Relaxed structures: Ni2InSb

A uniaxial stress strained Ni2InSb along [010]. Positive strain is tensile. Indices refer to the conventional cell of the ordered crystal (Pmn21). The atoms and the rest of the lattice relaxed, so that the only stress is the imposed one.

Ni2InSb (Pmn21), -1.5% uniaxial strain along [010], relaxed in PBE (VASP):
{"group": "Pmn2_1", "cell": {"a": 3.794, "b": 6.06, "c": 5.965}, "sites": [["In", "2a", 0, 0.4525, 0.106], ["Ni", "2a", 0, 0.242, 0.6757], ["Ni", "2a", 0, 0.7827, 0.8159], ["Sb", "2a", 0, 0.9298, 0.4024]]}

Ni2InSb (Pmn21), -0.75% uniaxial strain along [010], relaxed in PBE (VASP):
{"group": "Pmn2_1", "cell": {"a": 3.795, "b": 6.106, "c": 5.905}, "sites": [["In", "2a", 0, 0.4516, 0.1082], ["Ni", "2a", 0, 0.2419, 0.6724], ["Ni", "2a", 0, 0.7842, 0.8186], ["Sb", "2a", 0, 0.9276, 0.4008]]}

Ni2InSb (Pmn21), +0.75% uniaxial strain along [010], relaxed in PBE (VASP):
{"group": "Pmn2_1", "cell": {"a": 3.818, "b": 6.198, "c": 5.753}, "sites": [["In", "2a", 0, 0.4486, 0.1143], ["Ni", "2a", 0, 0.2433, 0.6649], ["Ni", "2a", 0, 0.7872, 0.825], ["Sb", "2a", 0, 0.923, 0.3958]]}

Ni2InSb (Pmn21), +1.5% uniaxial strain along [010], relaxed in PBE (VASP):
{"group": "Pmn2_1", "cell": {"a": 3.812, "b": 6.244, "c": 5.724}, "sites": [["In", "2a", 0, 0.4483, 0.115], ["Ni", "2a", 0, 0.2434, 0.663], ["Ni", "2a", 0, 0.7877, 0.8265], ["Sb", "2a", 0, 0.9222, 0.3954]]}

Ni2InSb (Pmn21), +1.5% uniaxial strain along [010], other dimensions held, relaxed in PBE (VASP):
{"group": "Pmn2_1", "cell": {"a": 3.817, "b": 6.244, "c": 5.801}, "sites": [["In", "2a", 0, 0.4504, 0.1127], ["Ni", "2a", 0, 0.2412, 0.666], ["Ni", "2a", 0, 0.787, 0.8238], ["Sb", "2a", 0, 0.9239, 0.3975]]}
